Relaxed structures: GeSb2Se2Te2

A uniaxial stress strained a sheet of GeSb2Se2Te2 in its plane, at right angles to a shortest lattice vector. Positive strain is tensile. The atoms and the rest of the lattice relaxed, so that the only stress is the imposed one.

A sheet of GeSb2Se2Te2, -2% uniaxial strain in its plane, at right angles to a shortest lattice vector, relaxed in rVV10:
7
Lattice="0 4.203 0 -3.5442 -2.1015 0 0 0 23.8666" pbc="T T F"
Se -0.053 0 6.368
Ge -1.237 2.101 7.602
Se -2.389 0 9.838
Sb -0.019 0 11.394
Te -1.158 2.101 13.513
Sb -2.309 0 15.647
Te -3.468 2.101 17.465

A sheet of GeSb2Se2Te2, -1% uniaxial strain in its plane, at right angles to a shortest lattice vector, relaxed in rVV10:
7
Lattice="0 4.1891 0 -3.5804 -2.0945 0 0 0 23.8666" pbc="T T F"
Se -0.025 0 6.386
Ge -1.221 2.095 7.614
Se -2.399 0 9.844
Sb -0.01 0 11.393
Te -1.182 2.095 13.507
Sb -2.361 0 15.635
Te -3.543 2.095 17.447

A sheet of GeSb2Se2Te2, +1% uniaxial strain in its plane, at right angles to a shortest lattice vector, relaxed in rVV10:
7
Lattice="0 4.1638 0 -3.6527 -2.0819 0 0 0 23.8666" pbc="T T F"
Se -3.63 2.082 6.422
Ge -1.191 2.082 7.636
Se -2.424 0 9.858
Sb -3.642 2.082 11.392
Te -1.229 2.082 13.495
Sb -2.46 0 15.61
Te -0.036 0 17.411

A sheet of GeSb2Se2Te2, +2% uniaxial strain in its plane, at right angles to a shortest lattice vector, relaxed in rVV10:
7
Lattice="0 4.1518 0 -3.6889 -2.0759 0 0 0 23.8666" pbc="T T F"
Se -3.645 2.076 6.439
Ge -1.175 2.076 7.647
Se -2.437 0 9.866
Sb -3.666 2.076 11.392
Te -1.253 2.076 13.49
Sb -2.508 0 15.598
Te -0.072 0 17.393

A sheet of GeSb2Se2Te2, +2% uniaxial strain in its plane, at right angles to a shortest lattice vector, other dimensions held, relaxed in rVV10:
7
Lattice="0 4.176 0 -3.6889 -2.088 0 0 0 23.8666" pbc="T T F"
Se -3.657 2.088 6.455
Ge -1.19 2.088 7.657
Se -2.441 0 9.872
Sb -3.67 2.088 11.391
Te -1.247 2.088 13.485
Sb -2.495 0 15.588
Te -0.055 0 17.378
